Computed properties of CsRbPbSnCl6 (P2/m)

CsRbPbSnCl6 was modelled from Cs2PbSnI6 (P4/m; itself made from CsSnI3 by substitution) by replacing I by Cl, then replacing 50% of the Cs by Rb in an ordered pattern.

VASP relaxed the cell in PBEsol, with PBE PAW potentials (Cl, Rb_sv, Sn_d, Cs_sv, Pb_d), a 450 eV cutoff, Gaussian smearing of 0.02 eV. That geometry also served for the hybrid HSE06@PBE (GPAW). A copy was also relaxed with the machine-learned potential PET-OMat-S.

Computing times, on virtual CPUs of a shared server
Method | k-points | One run
PBEsol (VASP) | 3×3×5 | not given
HSE06@PBE (GPAW) | 2×2×3 | 86 s on 4 CPUs
PET-OMat-S | n/a | under 1 s on 1 CPU
One run is the wall time to compute the 10-atom cell from scratch, at fixed geometry with those k-points, plus any analysis of its bands, orbitals and charges, which differs between methods.

A machine-learned potential finds that this structure, once disturbed, distorts and gains at least 9 meV per atom. Spin-orbit coupling is left out of the properties listed below, though the crystal holds Pb.

{"space_group": "P2/m (No. 10)", "abc_angstrom": [7.669, 5.627, 7.677], "angles": [90, 90.02, 90], "sites": [["Sn", "1b", 0, 0.5, 0], ["Cl", "2n", 0.3173, 0.5, 0.1771], ["Cl", "2n", 0.1834, 0.5, 0.6893], ["Cl", "1g", 0.5, 0, 0.5], ["Cl", "1a", 0, 0, 0], ["Rb", "1d", 0.5, 0, 0], ["Cs", "1c", 0, 0, 0.5], ["Pb", "1h", 0.5, 0.5, 0.5]]}

Property | Method and value
Band gap (eV) | PBEsol gives 1.41, HSE06@PBE gives 2.06
Formation energy (eV/atom) | PBEsol gives −1.499, PET-OMat-S gives −1.646
Volume per atom (Å³) | PBEsol gives 33.12, PET-OMat-S gives 35.34
Bulk modulus (GPa) | PET-OMat-S gives 21
Harmonic-mean electron mass (m_e) | PBEsol gives 0.241

In PBEsol the gap is direct; the valence edge is mainly Cl p and Sn s; the conduction edge is mainly Sn p and Pb p.

At 0 K, PET-OMat-S finds it unstable, with imaginary vibration at the zone centre (down to 85i cm⁻¹).